Computed properties of ZrTiMoN3 (Imm2)

ZrTiMoN3 was derived from ZrTiNbN3 (Imm2; itself made from TiN by substitution) by replacing Nb by Mo.

Method
Structure relaxed by PBEsol in a DFT program. Relaxed separately: the hybrid HSE06.

Computing times, on virtual CPUs of a shared AMD EPYC server
Method | k-points | One run
PBEsol | 12×12×12 | 73 s on 1 CPU
r2SCAN | 12×12×12 | 1.7 min on 1 CPU
HSE06 | 10×10×10 | 64 s on 6 CPUs
One run is the wall time to compute the 6-atom cell from scratch, at fixed geometry with those k-points, plus any analysis of its bands, orbitals and charges, which differs between methods.

A machine-learned potential finds that this structure, once disturbed, distorts and gains at least 25 meV per atom. The plasma energy is the unscreened one, from the bands' slopes on the Fermi surface, which was sampled on a fine grid of its own, and not on the k-mesh. It is not the plasmon's energy, which is shifted by transitions between bands. Among metals that have been measured, Drude fits to optical data mostly come within 10% of such values for simple and noble metals. They are up to about 40% lower for transition metals and their compounds, and lower still for strongly correlated ones. The mean over directions is a root mean square. The product ρλ of resistivity and mean free path follows from the Fermi surface alone, which was sampled on a fine grid of its own, and not on the k-mesh. It assumes one mean free path λ for all electrons, and gives neither ρ nor λ by itself. The smaller it is, the less resistivity a thin film's or wire's surfaces add. As a guide to real films it is rough: among metals that have been measured, fits to resistivity against thickness match it for some, and are larger for most, at times tenfold. The mean over directions is a harmonic one. HSE06 tends to make a metal's bands too wide and its moments too large, so a GGA is often nearer to measurement.

Structure
The crystal is orthorhombic (Imm2). Its primitive cell in extended XYZ format, in Å:
6
Lattice="-3.043 0 0 0 4.3687 0 1.5215 -2.1844 -4.6472" pbc="T T T"
N 0 2.184 -0.102
N -1.522 0 -1.571
N 0 2.184 -2.966
Ti -1.522 2.184 -1.59
Zr -1.522 2.184 -4.583
Mo 0 0 -3.129

Properties
Property | PBEsol | HSE06
Formation energy (eV/atom) | −1.378 | −1.265
Volume per atom (Å³) | 10.30 | 10.33
Drude plasma energy (mean over directions), in eV | 5.13 | n/a
Resistivity times mean free path, ρλ (mean over directions), in 10⁻¹⁶ Ω m² | 9.29 | n/a

It has no band gap in PBEsol, and the states at the Fermi level are mainly Mo d and Ti d. It has none in HSE06 either. r2SCAN in a DFT program disagrees on the resistivity times mean free path, ρλ (mean over directions), giving 11.67 × 10⁻¹⁶ Ω m².

Stability
At 0 K, PBEsol finds it unstable, with imaginary vibration at the zone centre (down to 114i cm⁻¹).